Relaxed structures from a DFT study of interstitial N in MgAl2O4 (Fd-3m)

They can include metastable forms and reference structures, such as a clean host or a free molecule. Learned potentials proposed many of the starting structures, and made any amorphous part.

A periodic cell (Al24Mg12NO48, charge -3), relaxed in HSE06:
85
Lattice="-8.0847 -4.0424 4.0424 -4.0424 4.0424 8.0847 -4.0424 8.0847 -4.0424" pbc="T T T"
Al -4.067 6.135 -2.05
Al -6.141 8.044 -1.885
O -5.955 6.149 -1.767
O -9.969 4.056 -0.175
O -4.118 6.199 -0.08
Al -8.046 4.1 -0.039
O -5.953 7.997 -0.015
O -3.941 1.866 0.124
Al -2.01 1.95 0.067
O -6.126 4.165 0.131
O -7.961 5.979 0.124
Al -6.025 6.072 0.072
Mg -7.079 1.049 0.949
Mg -11.159 5.043 0.995
Mg -7.025 9.126 1.187
O -2.143 1.872 1.934
O -10.256 2.05 1.856
O -7.975 4.175 1.889
O -6.174 5.95 1.926
O -4.04 0.123 2.017
Al -4.072 1.981 2.034
Al -6.058 4.051 2.028
Al -8.105 6.087 2.022
O -8.325 7.978 2.02
O -8.197 -0.002 2.098
O -5.971 2.141 2.117
O -4.131 3.876 2.075
O -10.049 6.178 2.104
O -12.274 3.989 2.199
Mg -9.101 3.076 3.01
Mg -5.138 -1.043 3.064
Mg -5.134 7.09 3.179
O -10.052 -0.214 3.824
N -6.304 8.545 3.76
O -8.164 -1.862 3.934
Al -8.14 0.006 3.948
O -4.131 2.11 3.93
O -5.931 3.917 3.896
O -8.243 6.194 3.887
O -10.024 8.028 3.877
Al -8.099 8.218 3.93
Al -6.066 2.036 4.028
Al -3.958 4.01 3.969
Al -10.09 6.105 4.022
O -6.227 0.143 4.119
O -8.003 1.933 4.108
Al -12.113 4.061 4.085
O -10.211 4.191 4.138
O -11.976 5.981 4.151
O -8.133 10.251 4.152
Mg -11.081 0.97 5.006
O -5.767 6.624 5.047
Mg -11.047 9.237 5.003
Mg -6.984 5.14 5.081
O -3.797 4.096 5.818
O -8.016 0.135 5.895
O -6.208 1.946 5.919
O -10.181 6.005 5.939
O -7.994 8.283 5.868
Al -6.127 0.02 6.009
Al -8.105 2.057 6.002
Al -10.096 4.07 6.039
O -11.987 4.196 5.965
O -13.935 6.384 6.023
O -9.98 2.156 6.079
O -8.222 3.952 6.141
Al -12.092 6.133 6.057
O -12.148 8.098 6.143
O -5.832 5.11 6.664
Mg -9.045 -1.041 7.033
Mg -5.196 3.289 7.006
Mg -9.025 7.122 7.051
O -8.239 2.123 7.91
O -9.998 3.946 7.938
O -12.186 6.294 7.931
O -11.886 1.819 7.987
Al -10.102 2.018 8.009
Al -14.233 6.258 7.952
O -10.116 0.119 8.081
Al -8.099 4.013 8.104
O -6.333 3.831 8.5
Al -14.118 4.201 9.706
O -10.219 1.955 9.906
Al -10.032 0.115 9.989
Al -12.385 1.928 9.97

A periodic cell (Al24Mg12NO48, charge +3), relaxed in DD-RSH-CAM:
85
Lattice="-8.0847 -4.0424 4.0424 -4.0424 4.0424 8.0847 -4.0424 8.0847 -4.0424" pbc="T T T"
O -5.949 6.14 -1.76
Al -4.067 6.086 -1.795
Al -6.032 8.056 -1.807
O -9.985 3.96 -0.076
Al -2.045 2.227 -0.046
Al -8.071 4.075 0.013
O -4.145 6.17 0.009
O -5.91 7.931 -0.021
O -3.868 1.859 0.083
Al -6.061 6.02 0.103
O -6.164 4.139 0.16
O -7.97 5.967 0.165
Mg -7.075 1.024 1.038
Mg -11.142 5.085 1.03
Mg -6.975 8.988 1.028
O -3.827 0.077 1.847
O -2.09 1.825 1.836
O -10.328 1.984 1.826
O -7.972 4.11 1.912
Al -4.011 1.996 2.024
Al -6.056 4.006 2.05
O -6.206 5.941 1.968
Al -8.109 5.972 2.039
O -8.257 -0.067 2.106
O -5.887 2.084 2.142
O -4.114 3.868 2.149
O -9.982 6.19 2.149
O -8.247 8.154 2.232
O -12.213 3.937 2.273
Mg -5.037 -1.012 3.027
Mg -9.142 3.045 3.043
Mg -5.085 7.114 3.059
O -8.268 -1.887 3.907
O -10.045 -0.016 3.896
O -5.932 3.896 3.919
O -8.196 6.109 3.922
Al -8.093 0.034 4.022
Al -6.115 1.988 4.005
Al -4.023 4.1 4.005
O -10.002 7.951 3.964
O -6.201 0.088 4.131
O -8.001 1.911 4.125
O -4.135 2.111 4.063
Al -12.102 4.057 4.137
Al -10.137 6.05 4.052
Al -8.132 7.884 4.065
O -6.298 8.327 4.117
O -10.237 4.166 4.192
O -12.043 5.969 4.203
O -8.684 10.694 4.165
Mg -11.1 1.028 5.145
Mg -7.045 4.99 5.073
Mg -11.121 9.099 5.088
O -8.008 0.107 5.931
O -6.239 1.862 5.893
O -3.909 4.243 5.891
O -8.033 8.301 5.878
O -12.039 4.216 6.002
O -10.194 5.97 5.957
Al -6.12 -0.011 6.062
Al -8.097 2.03 6.063
Al -10.117 4.05 6.072
Al -12.039 6.108 6.072
O -6.009 6.269 6.14
O -9.985 2.161 6.207
Mg -4.495 2.489 6.211
O -8.233 3.943 6.193
O -12.27 7.966 6.194
O -14.291 6.247 6.287
Mg -9.101 -1.01 7.073
Mg -9.081 7.094 7.082
O -6.005 4.019 7.489
O -8.178 2.181 7.992
O -10.046 3.951 7.984
O -12.202 6.191 7.955
Al -10.117 2.028 8.085
Al -8.26 4.051 8.063
Al -13.975 6.131 8.101
O -10.207 0.138 8.188
O -12.025 1.945 8.171
N -5.5 3.48 8.428
O -10.224 1.952 9.983
Al -10.117 0.07 10.113
Al -12.15 2.06 10.077
Al -14.176 4.106 10.067

A periodic cell (Al24Mg12NO48, charge +2, net moment 1 μB), relaxed in DD-RSH-CAM:
85
Lattice="-8.0847 -4.0424 4.0424 -4.0424 4.0424 8.0847 -4.0424 8.0847 -4.0424" pbc="T T T"
O -5.806 6.157 -2.23
Al -3.873 6.05 -1.842
O -9.96 3.872 -0.075
O -4.186 6.14 -0.068
O -5.964 7.881 -0.143
Al -2.035 2.069 0.001
Al -8.022 4.045 0.018
O -3.945 1.933 0.143
O -6.133 4.196 0.146
O -7.909 5.939 0.141
Al -6.044 6.055 0.251
Mg -11.12 5.026 0.999
Mg -7.068 9.065 1.048
Mg -7.004 0.977 1.061
O -3.884 0.101 1.921
O -10.186 1.924 1.879
O -2.131 1.949 1.933
O -7.931 4.131 1.921
Al -10.079 -0.031 2.036
Al -2.006 0.13 2.024
Al -4.039 2.024 2.046
O -6.168 5.938 2.032
Al -10.097 8.027 2.014
O -8.197 -0.118 2.131
Al -6.042 4.004 2.098
Al -8.1 6.017 2.058
O -9.972 6.106 2.124
O -5.925 2.122 2.174
O -12.231 3.897 2.174
O -4.149 3.923 2.181
O -8.188 7.935 2.186
Mg -5.01 -1.03 3.046
Mg -9.044 3.026 3.062
Mg -5.026 7.083 3.114
O -8.201 -1.899 3.938
O -9.989 -0.097 3.924
O -9.994 7.812 3.928
O -4.125 2.11 3.955
O -5.924 3.89 3.989
Al -10.108 5.975 4.037
O -8.186 6.097 3.951
Al -8.064 -0.012 4.056
Al -6.041 1.978 4.066
Al -12.126 4.04 4.079
Al -4.011 4.023 4.068
Al -8.094 7.925 4.072
O -6.158 0.074 4.165
O -7.959 1.877 4.167
O -10.232 4.103 4.167
O -12.029 5.919 4.174
O -6.227 8.268 4.158
O -8.33 9.981 4.307
N -9.637 10.08 4.55
Mg -11.314 8.866 4.846
Mg -11.097 0.976 5.11
Mg -7.062 5.023 5.073
O -6.175 1.857 5.935
O -10.206 5.907 5.949
O -7.955 0.09 5.98
O -12.025 4.133 5.966
O -3.895 4.151 5.972
O -7.945 8.203 5.972
Al -8.088 1.999 6.065
Al -10.093 4.01 6.089
Al -12.087 6.03 6.071
Al -14.138 8.064 6.1
O -9.988 2.122 6.19
O -8.173 3.906 6.197
O -14.018 6.138 6.241
O -5.941 6.18 6.169
O -12.224 7.932 6.214
Mg -5.247 3.209 6.895
Mg -9.095 -1.019 7.086
Mg -9.105 7.065 7.086
O -8.228 2.136 7.973
O -9.978 3.919 7.985
O -12.124 6.157 7.993
Al -10.098 2.016 8.108
Al -8.09 4.059 8.102
Al -13.907 6.051 8.103
O -10.182 0.098 8.24
O -11.987 1.894 8.232
O -6.177 4.27 8.203
O -10.195 1.888 10.03
Al -12.093 2.022 10.127

A periodic cell (Al24Mg12NO48, charge +1, net moment 2 μB), relaxed in DD-RSH-CAM:
85
Lattice="-8.0847 -4.0424 4.0424 -4.0424 4.0424 8.0847 -4.0424 8.0847 -4.0424" pbc="T T T"
Al -4.044 6.044 -2.011
Al -6.054 8.076 -1.989
O -5.942 6.157 -1.897
O -9.966 3.901 -0.116
O -4.13 6.171 -0.107
O -5.923 7.958 -0.087
Al -2.037 2.049 -0.012
Al -8.043 4.029 0.022
Al -6.017 6.051 -0.006
O -3.898 1.891 0.144
O -6.127 4.161 0.127
O -7.933 5.936 0.17
Mg -11.469 4.758 0.655
Mg -7.045 1.021 1.028
Mg -7.069 9.066 1.028
O -10.568 6.335 1.582
O -3.892 0.101 1.937
O -10.234 1.907 1.89
O -2.098 1.903 1.923
O -7.856 4.121 1.934
O -6.07 5.946 1.93
Al -5.98 4.012 2.022
O -8.214 -0.087 2.107
Al -3.994 2.009 2.055
O -5.897 2.134 2.131
Al -7.858 6.015 2.063
O -8.27 7.878 2.107
O -12.239 3.9 2.158
O -4.103 3.913 2.156
N -9.869 5.606 2.246
Mg -9.109 3.059 3.014
Mg -5.037 -1.014 3.075
Mg -4.997 7.079 3.083
O -8.264 -1.862 3.858
O -10.016 -0.087 3.909
O -5.906 3.931 3.938
O -10.017 7.878 3.856
Al -8.116 0.054 4.008
Al -6.063 2.053 4.008
O -4.134 2.13 3.96
O -8.17 6.166 3.954
Al -8.087 8.074 4.037
O -6.191 0.184 4.125
O -7.981 1.953 4.141
Al -12.101 4.029 4.081
Al -4.004 4.029 4.064
O -6.198 8.196 4.13
O -7.989 9.995 4.135
O -11.953 5.936 4.19
O -10.19 4.123 4.265
Al -10.059 6.016 4.267
Mg -11.094 1.021 5.079
Mg -7.051 5.02 5.072
Mg -11.097 9.067 5.055
O -8.003 0.188 5.933
O -6.189 1.956 5.935
O -7.994 8.196 5.926
Al -6.108 0.157 6.018
O -11.997 4.161 5.997
O -3.905 4.166 6.004
Al -6.074 8.088 6.049
Al -8.116 2.054 6.06
Al -10.103 4.013 6.143
O -10.193 5.947 6.055
Al -12.129 6.051 6.105
Al -14.113 8.077 6.069
O -9.993 2.137 6.227
O -8.186 3.931 6.217
O -14.021 6.158 6.182
O -5.973 6.197 6.151
O -12.211 7.958 6.2
Mg -5.08 3.022 7.043
Mg -9.048 -1.014 7.086
Mg -9.04 7.08 7.128
O -8.165 2.131 7.989
O -9.968 3.913 8.02
O -12.231 6.17 7.993
Al -10.07 2.009 8.13
Al -8.059 4.029 8.119
Al -14.136 6.044 8.08
O -10.187 0.101 8.231
O -11.981 1.891 8.225
O -6.119 4.166 8.219
O -10.2 1.904 10.026
Al -12.135 2.049 10.086

A periodic cell (Al24Mg12NO48, net moment 1 μB), relaxed in DD-RSH-CAM:
85
Lattice="-8.0847 -4.0424 4.0424 -4.0424 4.0424 8.0847 -4.0424 8.0847 -4.0424" pbc="T T T"
Al -4.026 6.134 -2.017
O -5.951 6.212 -1.95
O -4.153 6.207 -0.152
O -5.977 7.98 -0.151
O -10.006 3.964 -0.13
Al -8.08 4.028 -0.057
Al -6.041 6.047 -0.08
Al -2.023 2.046 -0.006
O -6.177 4.131 0.02
O -7.979 5.958 0.037
O -3.936 1.913 0.079
Mg -7.094 1.03 0.977
Mg -11.101 5.089 1.02
Mg -7.085 9.091 0.999
O -6.116 5.927 1.749
O -7.955 4.143 1.822
O -3.94 0.123 1.874
O -2.15 1.922 1.88
O -10.209 1.97 1.906
Al -8.045 6.057 1.866
Al -10.109 0.049 2.021
Al -2.033 0.024 1.995
Al -4.054 2.025 1.987
Al -6.052 4.029 1.953
O -8.199 -0.084 2.129
O -5.951 2.126 2.104
O -4.159 3.921 2.103
O -12.252 3.975 2.124
O -9.93 6.175 2.192
O -8.188 7.966 2.183
Mg -5.075 -0.987 2.986
Mg -9.083 3.085 3.036
Mg -5.152 7.046 3.03
O -7.531 5.943 3.62
O -8.187 -1.88 3.933
O -9.994 -0.086 3.923
O -4.147 2.118 3.9
O -5.923 3.883 3.909
O -10.024 8.042 3.921
Al -8.087 0.017 4.034
Al -6.055 2.017 4.021
Al -12.172 4.047 4.045
Al -4.053 4.039 4.018
O -12.084 5.967 4.143
Al -10.248 6.1 4.082
Al -8.122 8.249 4.075
O -6.167 0.113 4.166
O -7.969 1.917 4.15
O -10.271 4.171 4.165
O -6.216 8.253 4.165
O -7.978 10.073 4.155
N -8.423 6.16 4.575
Mg -11.146 1.029 5.027
Mg -11.158 9.126 5.061
Mg -6.924 4.929 5.205
O -7.968 0.116 5.946
O -6.175 1.918 5.941
O -12.095 4.138 5.94
O -3.956 4.176 5.935
O -10.375 5.941 6.006
O -7.974 8.314 5.966
Al -6.062 0.019 6.073
Al -8.105 2.017 6.063
Al -10.159 4.045 6.06
Al -12.206 6.047 6.076
O -12.288 7.976 6.148
O -10.02 2.133 6.164
O -8.217 3.887 6.189
O -14.085 6.195 6.176
O -5.917 6.216 6.198
Mg -9.139 -0.984 7.05
Mg -9.073 7.034 6.958
Mg -5.063 3.058 7.064
O -8.233 2.133 7.969
O -10.021 3.93 7.956
O -12.29 6.183 7.961
Al -10.142 2.032 8.063
Al -8.107 4.044 8.069
Al -14.157 6.111 8.094
O -10.252 0.125 8.184
O -12.048 1.916 8.181
O -6.189 4.177 8.168
O -10.245 1.924 9.97
Al -10.137 0.019 10.094
Al -12.129 2.05 10.096

A periodic cell (Al24Mg12NO48, charge -1), relaxed in DD-RSH-CAM:
85
Lattice="-8.0847 -4.0424 4.0424 -4.0424 4.0424 8.0847 -4.0424 8.0847 -4.0424" pbc="T T T"
O -5.958 6.219 -1.951
Al -4.01 6.151 -2.014
O -4.147 6.235 -0.154
O -5.979 7.989 -0.155
O -10.011 3.959 -0.136
Al -8.075 4.026 -0.06
Al -6.034 6.033 -0.1
Al -2.023 2.039 -0.012
O -6.175 4.107 -0.015
O -7.976 5.955 0.04
O -3.934 1.908 0.079
Mg -7.109 1.03 0.971
Mg -11.092 5.085 1.021
Mg -7.091 9.085 1.004
O -6.057 5.89 1.687
O -7.944 4.127 1.807
O -3.946 0.12 1.873
O -2.149 1.92 1.88
O -10.191 2.002 1.911
Al -6.052 4.025 1.94
Al -8.019 6.06 1.893
Al -2.032 0.024 2.001
Al -10.118 0.06 2.038
Al -4.056 2.021 1.988
Al -10.101 8.102 2.045
O -8.2 -0.087 2.139
O -5.953 2.118 2.101
O -4.155 3.908 2.103
O -12.254 3.985 2.119
O -9.926 6.165 2.18
O -8.202 7.975 2.161
Mg -5.077 -0.992 2.996
Mg -9.072 3.102 3.038
Mg -5.257 7.001 3.064
O -7.376 5.974 3.537
O -8.187 -1.888 3.937
O -9.986 -0.089 3.939
O -4.147 2.111 3.9
O -5.92 3.867 3.915
O -10.101 8.075 3.901
Al -8.088 0.015 4.04
Al -6.059 2.018 4.027
Al -4.064 4.032 4.024
O -7.973 1.918 4.148
Al -12.171 4.055 4.056
Al -10.168 6.088 4.094
Al -8.138 8.154 4.138
O -6.175 0.114 4.161
O -10.269 4.158 4.177
O -12.062 5.955 4.15
O -6.2 8.279 4.206
O -7.985 10.044 4.17
N -8.381 6.352 4.523
Mg -11.161 1.037 5.021
Mg -7.022 4.997 5.128
Mg -11.173 9.133 5.064
O -7.981 0.116 5.938
O -6.184 1.919 5.938
O -3.952 4.163 5.942
O -12.113 4.127 5.957
O -10.374 5.929 6.013
Al -8.105 2.02 6.06
Al -10.169 4.044 6.065
Al -12.203 6.038 6.072
O -12.295 7.976 6.145
O -7.945 8.379 6.065
O -10.026 2.13 6.169
O -8.224 3.89 6.19
O -14.088 6.192 6.173
O -5.924 6.203 6.204
Mg -9.04 7.02 6.908
Mg -9.123 -0.994 7.061
Mg -5.065 3.038 7.072
O -8.246 2.139 7.969
O -10.027 3.925 7.962
O -12.293 6.187 7.954
Al -10.155 2.029 8.064
Al -8.109 4.045 8.064
Al -14.166 6.099 8.099
O -10.255 0.12 8.184
O -12.06 1.907 8.186
O -6.189 4.168 8.178
O -10.252 1.921 9.972
Al -10.139 0.011 10.096
Al -12.145 2.04 10.099

A periodic cell (Al24Mg12NO48, charge -2, net moment 1 μB), relaxed in DD-RSH-CAM:
85
Lattice="-8.0847 -4.0424 4.0424 -4.0424 4.0424 8.0847 -4.0424 8.0847 -4.0424" pbc="T T T"
Al -4.085 6.141 -2.064
Al -6.13 8.07 -1.925
O -5.973 6.182 -1.821
O -9.967 4.009 -0.151
O -4.147 6.205 -0.104
O -5.957 7.994 -0.058
Al -1.993 1.905 0.042
Al -8.06 4.088 -0.028
Al -6.051 6.075 0.037
O -3.931 1.875 0.105
O -6.152 4.173 0.114
O -7.974 5.974 0.114
Mg -7.085 1.027 0.97
Mg -11.133 5.051 1.005
Mg -7.066 9.141 1.082
O -2.151 1.9 1.919
O -10.249 2.03 1.893
O -7.975 4.186 1.886
O -6.181 5.951 1.899
O -4.017 0.135 1.975
Al -4.067 2.006 2.009
Al -6.062 4.057 2.011
Al -8.104 6.097 2.014
O -8.18 -0.071 2.128
O -5.966 2.151 2.105
O -4.137 3.905 2.078
O -10.034 6.199 2.106
O -8.291 7.997 2.053
O -12.272 3.976 2.18
Mg -5.12 -1.024 3.041
Mg -9.088 3.093 3.024
Mg -5.084 7.062 3.096
O -10.046 -0.193 3.782
O -4.149 2.129 3.896
O -5.934 3.928 3.878
O -8.268 6.192 3.88
O -10.019 8.02 3.886
N -6.27 8.432 3.865
O -8.169 -1.863 3.975
Al -8.097 -0.01 3.981
Al -6.07 2.047 4.016
Al -3.971 4.014 3.977
Al -10.108 6.098 4.019
Al -8.108 8.174 3.968
O -6.202 0.151 4.131
O -7.998 1.921 4.11
Al -12.121 4.062 4.067
O -10.222 4.188 4.14
O -8.071 10.188 4.131
O -11.995 5.974 4.15
Mg -11.092 0.987 4.992
Mg -7 5.145 5.048
O -5.9 6.762 5.016
Mg -11.085 9.178 5.021
O -3.781 4.079 5.816
O -7.998 0.149 5.901
O -6.204 1.957 5.909
O -11.987 4.18 5.949
O -10.203 5.992 5.935
O -8.017 8.302 5.9
Al -6.1 0.038 6.021
Al -8.095 2.06 6.011
Al -10.097 4.066 6.039
O -9.98 2.148 6.104
O -8.219 3.949 6.143
Al -12.107 6.1 6.059
O -13.968 6.292 6.096
O -12.188 8.042 6.153
O -5.764 5.221 6.549
Mg -9.049 -1.025 7.027
Mg -5.165 3.306 6.982
Mg -9.058 7.109 7.053
O -8.218 2.143 7.928
O -9.997 3.938 7.938
O -12.203 6.268 7.947
Al -10.091 2.013 8.031
Al -14.186 6.207 8.014
O -10.128 0.119 8.102
O -11.908 1.838 8.069
Al -8.1 4.026 8.098
O -6.285 3.973 8.435
O -10.218 1.925 9.929
Al -14.157 4.22 9.948
Al -10.052 0.059 10.019
Al -12.3 1.976 9.969

A periodic cell (Al24Mg12NO48, charge -3), relaxed in DD-RSH-CAM:
85
Lattice="-8.0847 -4.0424 4.0424 -4.0424 4.0424 8.0847 -4.0424 8.0847 -4.0424" pbc="T T T"
Al -4.065 6.133 -2.06
Al -6.138 8.041 -1.899
O -5.952 6.154 -1.773
O -9.972 4.034 -0.172
O -4.128 6.204 -0.091
Al -8.05 4.098 -0.042
O -5.947 7.988 -0.035
O -3.936 1.861 0.131
Al -2.01 1.959 0.071
O -6.133 4.17 0.13
O -7.968 5.971 0.124
Al -6.031 6.069 0.064
Mg -7.085 1.05 0.953
Mg -11.151 5.051 0.996
Mg -7.023 9.121 1.165
O -2.143 1.868 1.928
O -10.258 2.042 1.859
O -7.975 4.177 1.883
O -6.181 5.943 1.915
O -4.037 0.136 2.015
Al -4.073 1.988 2.036
Al -6.06 4.05 2.023
Al -8.105 6.087 2.018
O -8.32 7.981 2.026
O -8.204 0.006 2.111
O -5.969 2.147 2.117
O -4.133 3.88 2.078
O -10.042 6.186 2.105
O -12.271 3.979 2.197
Mg -9.099 3.073 3.009
Mg -5.135 -1.031 3.056
Mg -5.142 7.07 3.192
N -6.299 8.537 3.773
O -8.163 -1.853 3.941
O -10.039 -0.216 3.853
O -4.138 2.122 3.922
O -5.932 3.919 3.884
O -8.247 6.196 3.877
O -10.013 8.027 3.874
Al -8.096 8.217 3.931
Al -8.134 0.007 3.955
Al -6.068 2.043 4.024
Al -3.962 4.013 3.967
Al -10.089 6.102 4.018
O -6.224 0.151 4.125
O -8.002 1.934 4.119
Al -12.11 4.063 4.081
O -10.212 4.19 4.137
O -11.975 5.983 4.143
O -8.131 10.249 4.152
Mg -11.088 0.982 5.007
Mg -11.055 9.223 5.008
Mg -6.967 5.141 5.091
O -5.756 6.623 5.072
O -3.802 4.106 5.809
O -8.001 0.142 5.9
O -6.215 1.95 5.908
O -10.184 6.004 5.929
O -7.991 8.283 5.867
Al -6.117 0.029 6.01
Al -8.105 2.06 6.009
Al -10.098 4.07 6.038
O -11.98 4.198 5.951
Al -12.095 6.125 6.048
O -13.939 6.376 6.029
O -9.976 2.157 6.087
O -8.227 3.95 6.147
O -12.16 8.084 6.146
O -5.82 5.117 6.679
Mg -9.048 -1.031 7.031
Mg -5.203 3.297 7.014
Mg -9.034 7.118 7.05
O -8.241 2.126 7.916
O -9.997 3.948 7.937
O -12.182 6.299 7.917
O -11.88 1.814 8.003
Al -10.1 2.018 8.015
Al -14.233 6.247 7.952
O -10.125 0.12 8.086
Al -8.103 4.01 8.104
O -6.346 3.838 8.498
Al -14.118 4.202 9.7
O -10.202 1.936 9.907
Al -10.043 0.102 9.989
Al -12.395 1.92 9.977

A periodic cell (Al24Mg12NO48, charge +3), relaxed in r2SCAN:
85
Lattice="-8.0847 -4.0424 4.0424 -4.0424 4.0424 8.0847 -4.0424 8.0847 -4.0424" pbc="T T T"
O -5.953 6.124 -1.775
Al -4.063 6.082 -1.808
Al -6.025 8.05 -1.831
O -9.999 3.968 -0.073
Al -2.047 2.215 -0.05
Al -8.073 4.078 0.015
O -4.139 6.166 0.011
O -5.9 7.92 -0.033
O -3.874 1.864 0.085
Al -6.056 6.02 0.099
O -6.159 4.134 0.156
O -7.972 5.98 0.159
Mg -7.077 1.031 1.038
Mg -11.15 5.093 1.028
Mg -6.961 8.973 1.014
O -3.827 0.074 1.845
O -2.086 1.825 1.832
O -10.321 1.986 1.834
O -7.975 4.11 1.918
Al -10.134 0.065 1.991
Al -4.012 1.995 2.032
O -6.2 5.946 1.975
Al -8.111 5.987 2.041
O -8.252 -0.064 2.103
O -5.892 2.079 2.142
O -4.112 3.872 2.144
Al -6.055 4.004 2.05
O -9.991 6.188 2.15
O -8.238 8.15 2.222
O -12.194 3.942 2.257
Mg -5.028 -1 3.022
Mg -9.145 3.045 3.041
Mg -5.092 7.117 3.069
O -8.263 -1.895 3.911
O -10.048 -0.009 3.9
O -5.933 3.898 3.928
O -8.195 6.101 3.931
Al -8.099 0.031 4.023
Al -6.115 1.992 4.009
Al -4.028 4.101 4.008
O -10.008 7.965 3.966
O -6.194 0.085 4.134
O -8.006 1.917 4.125
O -4.126 2.103 4.065
Al -12.101 4.053 4.134
Al -10.139 6.05 4.055
Al -8.131 7.889 4.072
O -6.298 8.327 4.113
O -10.231 4.16 4.192
O -12.056 5.972 4.197
O -8.656 10.663 4.16
Mg -11.099 1.024 5.147
Mg -7.042 4.989 5.072
Mg -11.124 9.102 5.087
O -8.019 0.103 5.936
O -6.237 1.872 5.914
O -3.922 4.241 5.911
O -8.033 8.293 5.885
O -12.051 4.212 6.009
O -10.197 5.978 5.964
Al -6.125 -0.012 6.066
Al -8.099 2.033 6.064
Al -10.123 4.055 6.081
Al -12.057 6.112 6.075
O -6.012 6.266 6.127
O -9.991 2.159 6.204
Mg -4.458 2.451 6.214
O -8.228 3.951 6.183
O -12.272 7.978 6.193
O -14.295 6.241 6.278
Mg -9.114 -1.016 7.069
Mg -9.076 7.094 7.084
O -6.022 4.036 7.454
O -8.169 2.176 7.996
O -10.054 3.958 7.989
O -12.197 6.192 7.96
Al -10.114 2.037 8.088
Al -8.25 4.054 8.06
Al -13.982 6.132 8.107
O -10.207 0.133 8.191
O -12.028 1.949 8.17
N -5.499 3.479 8.43
O -10.22 1.963 9.989
Al -10.118 0.078 10.119
Al -12.149 2.062 10.079

A periodic cell (Al24Mg12NO48, net moment 1 μB), relaxed in DD-RSH-CAM:
85
Lattice="-8.0847 -4.0424 4.0424 -4.0424 4.0424 8.0847 -4.0424 8.0847 -4.0424" pbc="T T T"
Al -4.043 6.065 -2.011
Al -6.057 8.088 -1.996
O -5.943 6.173 -1.9
O -9.985 3.906 -0.154
O -4.136 6.187 -0.098
O -5.939 7.969 -0.087
Al -2.01 2.045 -0.003
Al -8.051 4.045 0.013
Al -6.031 6.063 -0.005
O -3.895 1.914 0.139
O -6.12 4.173 0.107
O -7.927 5.946 0.126
Mg -11.266 4.908 0.881
Mg -7.057 1.046 1.037
Mg -7.083 9.079 1.028
O -3.901 0.123 1.938
O -10.229 1.927 1.895
O -2.096 1.918 1.92
O -7.825 4.097 1.904
O -6.114 5.963 1.923
O -10.666 6.487 1.909
Al -10.106 0.018 2.018
Al -3.996 2.029 2.047
Al -5.989 4.034 2.01
O -8.205 -0.081 2.123
O -5.887 2.147 2.13
O -4.107 3.939 2.148
N -9.77 5.531 2.111
Al -7.948 6.026 2.055
O -8.266 7.921 2.124
O -12.267 3.907 2.162
Mg -9.134 3.141 2.982
Mg -5.046 -0.994 3.073
Mg -5.022 7.085 3.072
O -8.225 -1.883 3.882
O -9.999 -0.084 3.917
O -4.135 2.148 3.949
O -5.906 3.953 3.93
O -10.004 7.935 3.92
Al -8.104 0.068 4.026
Al -6.067 2.072 4.015
O -8.176 6.19 3.992
Al -8.09 8.082 4.049
O -6.196 0.197 4.134
O -7.981 1.997 4.123
Al -12.116 4.047 4.079
Al -4.004 4.047 4.057
O -6.189 8.211 4.147
O -7.986 9.994 4.145
O -11.978 5.948 4.209
Al -10.072 6.042 4.209
O -10.21 4.148 4.27
Mg -11.082 1.039 5.073
Mg -7.046 5.041 5.073
Mg -11.112 9.098 5.064
O -8.047 0.268 5.927
O -6.183 1.978 5.945
O -7.972 8.216 5.948
Al -8.119 2.095 6.048
O -12.013 4.171 5.998
O -3.912 4.17 5.961
O -10.208 5.962 6.033
Al -6.113 0.152 6.051
Al -10.116 4.048 6.138
Al -12.137 6.064 6.097
Al -14.126 8.085 6.06
O -10.005 2.176 6.222
O -8.193 3.963 6.215
O -14.032 6.163 6.176
O -5.953 6.2 6.163
O -12.221 7.967 6.189
Mg -9.017 -1.001 7.064
Mg -5.05 3.056 7.07
Mg -9.045 7.085 7.106
O -8.18 2.162 7.99
O -9.974 3.946 8.019
O -12.236 6.183 7.984
Al -10.08 2.032 8.119
Al -8.064 4.053 8.117
Al -14.147 6.067 8.078
O -10.183 0.12 8.21
O -11.985 1.915 8.219
O -6.151 4.172 8.215
O -10.2 1.919 10.017
Al -12.121 2.046 10.104
